Relaxed structures: CuZr

Biaxial strain was applied to CuZr in the (100) plane. Positive strain is tensile. The atoms and the rest of the lattice relaxed, so that the only stress is the imposed one.

CuZr (Cm), -2.4% biaxial strain in the (100) plane, relaxed in PBEsol (VASP):
{"group": "Cm", "cell": {"a": 6.601, "b": 7.968, "c": 5.226, "beta": 103.31}, "sites": [["Cu", "2a", 0.2152, 0.5, 0.4518], ["Cu", "2a", 0.3059, 0, 0.4358], ["Cu", "4b", 0.1963, 0.249, 0.1505], ["Zr", "2a", 0.4066, 0.5, 0.0072], ["Zr", "2a", 0.4111, 0, 0.9748], ["Zr", "4b", 0.0461, 0.2196, 0.5925]]}

CuZr (Cm), -1.2% biaxial strain in the (100) plane, relaxed in PBEsol (VASP):
{"group": "Cm", "cell": {"a": 6.499, "b": 8.066, "c": 5.29, "beta": 104.05}, "sites": [["Cu", "2a", 0.2171, 0.5, 0.4486], ["Cu", "2a", 0.3042, 0, 0.4347], ["Cu", "4b", 0.196, 0.2494, 0.1525], ["Zr", "2a", 0.4062, 0.5, 0.0043], ["Zr", "2a", 0.4096, 0, 0.9762], ["Zr", "4b", 0.0472, 0.2215, 0.5933]]}

CuZr (Cm), +1.2% biaxial strain in the (100) plane, relaxed in PBEsol (VASP):
{"group": "Cm", "cell": {"a": 6.341, "b": 8.262, "c": 5.419, "beta": 106.83}, "sites": [["Cu", "2a", 0.223, 0.5, 0.4426], ["Cu", "2a", 0.3024, 0, 0.4353], ["Cu", "4b", 0.1938, 0.2499, 0.1547], ["Zr", "2a", 0.4022, 0.5, 0.9991], ["Zr", "2a", 0.4036, 0, 0.979], ["Zr", "4b", 0.0523, 0.2248, 0.5951]]}

CuZr (Cm), +2.4% biaxial strain in the (100) plane, relaxed in PBEsol (VASP):
{"group": "Cm", "cell": {"a": 6.302, "b": 8.36, "c": 5.485, "beta": 108.79}, "sites": [["Cu", "2a", 0.2275, 0.5, 0.4412], ["Cu", "2a", 0.3035, 0, 0.4383], ["Cu", "4b", 0.1912, 0.2499, 0.1536], ["Zr", "2a", 0.399, 0.5, 0.9976], ["Zr", "2a", 0.4002, 0, 0.9823], ["Zr", "4b", 0.0555, 0.2264, 0.5944]]}

CuZr (Cm), +2.4% biaxial strain in the (100) plane, other dimensions held, relaxed in PBEsol (VASP):
{"group": "Cm", "cell": {"a": 6.419, "b": 8.36, "c": 5.483, "beta": 105.56}, "sites": [["Cu", "2a", 0.2229, 0.5, 0.4422], ["Cu", "2a", 0.3004, 0, 0.4344], ["Cu", "4b", 0.1949, 0.2499, 0.1551], ["Zr", "2a", 0.4049, 0, 0.9803], ["Zr", "2a", 0.4051, 0.5, 0.0013], ["Zr", "4b", 0.0501, 0.2254, 0.5936]]}
